Monoclinic SnCSi from first principles

SnCSi was built from SnGeSi (Cm; itself made from Si by substitution) by replacing Ge by C.

The geometry is from PBE (GPAW, 550 eV cutoff) under symmetry constraints. Values from the machine-learned potential PET-OMat-S follow a separate relaxation.

Computing times, on virtual CPUs of a shared server
Method | k-points | One run
PBE (GPAW) | 10×10×7 | 4.2 min on 8 CPUs
PET-OMat-S | n/a | under 1 s on 1 CPU
One run is the wall time to compute the 6-atom cell from scratch, at fixed geometry with those k-points, plus any analysis of its bands, orbitals and charges, which differs between methods.

The density of states is a broadened average over interpolated bands, and can be 20% or more from the value at the Fermi level itself. The formation energy's elemental references include diamond-cubic C.

data_SnCSi
_symmetry_space_group_name_H-M 'Cm'
_symmetry_Int_Tables_number 8
_cell_length_a 12.301
_cell_length_b 3.484
_cell_length_c 5.19
_cell_angle_alpha 90
_cell_angle_beta 113.31
_cell_angle_gamma 90
loop_
_atom_site_label
_atom_site_fract_x
_atom_site_fract_y
_atom_site_fract_z
Si1 0.5132 0 0.7999
Si2 0.6878 0 0.2105
C1 0.814 0 0.0922
C2 0.1762 0 0.3889
Sn1 0.9994 0 0.4271
Sn2 0.3095 0 0.8314

At 0 K, PET-OMat-S finds it unstable, with imaginary vibration in a supercell of 48 atoms (down to 49i cm⁻¹). In PBE it is unstable against its elements.

Method | Formation energy (eV/atom) | Volume per atom (Å³) | Bulk modulus (GPa) | Density of states at E_F (states/eV per atom)
PBE | 0.537 | 17.02 | n/a | 0.18
PET-OMat-S | 0.524 | 17.06 | 102 | n/a

It has no band gap in PBE.